Computed properties of Pb4Si4Ge3C5 (Imm2)

This crystal was derived from SnSiGe2 (Amm2; itself made from Si by substitution) by replacing Sn by Pb, then replacing 62.5% of the Ge by C in an ordered pattern.

Method
VASP relaxed the cell in r2SCAN, with PBE PAW potentials (C, Si, Ge_d, Pb_d), a 520 eV cutoff, Gaussian smearing of 0.1 eV. That geometry also served for the hybrid HSE06 (VASP). A copy was also relaxed with PBEsol (Quantum ESPRESSO).

Computing times, on virtual CPUs of a shared Intel Xeon server
Method | k-points | One run
r2SCAN (VASP) | 5×5×5 | not given
r2SCAN (GPAW) | 5×5×5 | 19 min on 8 CPUs
PBEsol (Quantum ESPRESSO) | 5×5×5 | not given
SCAN (VASP) | 5×5×5 | not given
HSE06 (VASP) | 6×6×6 | not given
One run is the wall time to compute the 16-atom cell from scratch, at fixed geometry with those k-points, plus any analysis of its bands, orbitals and charges, which differs between methods. HSE06 (VASP) takes its exact exchange from every second k-point along each axis.

The formation energy's elemental references include diamond-cubic C. HSE06 tends to make a metal's bands too wide and its moments too large, so a GGA is often nearer to measurement. The density of states is a broadened average over interpolated bands, and can be 20% or more from the value at the Fermi level itself.

Structure
The crystal is orthorhombic (Imm2). Its primitive cell in POSCAR format:
Pb4Si4Ge3C5
1.0
7.2824 0 0
0 0 7.6852
-3.6412 -5.3568 -3.8426
Si C Ge Pb
4 5 3 4
Direct
0.9023 0.8198 0.2417
0.3395 0.8198 0.2417
0.9023 0.4219 0.2417
0.3395 0.4219 0.2417
0.3916 0.3916 0.7832
0.024 0.7306 0.048
0.024 0.3175 0.048
0.9828 0.7203 0.4406
0.4578 0.7203 0.4406
0.9151 0.4151 0.8303
0.4978 0.7033 0.9956
0.4978 0.2923 0.9956
0.8724 0.8724 0.7449
0.362 0.862 0.724
0.4776 0.2456 0.4912
0.0135 0.2456 0.4912

Properties
Property | r2SCAN | HSE06 | PBEsol
Formation energy (eV/atom) | 0.566 | n/a | 0.615
Volume per atom (Å³) | 18.74 | n/a | 18.49
Density of states within 0.4 eV of E_F (states/eV per atom) | 0.22 | 0.17 | 0.24

It has no band gap in r2SCAN. It has none in HSE06 either. VdW-DF2 in the program VASP disagrees on the volume per atom, giving 21.26 Å³.

Stability
At 0 K, the machine-learned potential PET-MAD-S 1.6 finds no imaginary vibration at the zone centre. In r2SCAN it is unstable against its elements.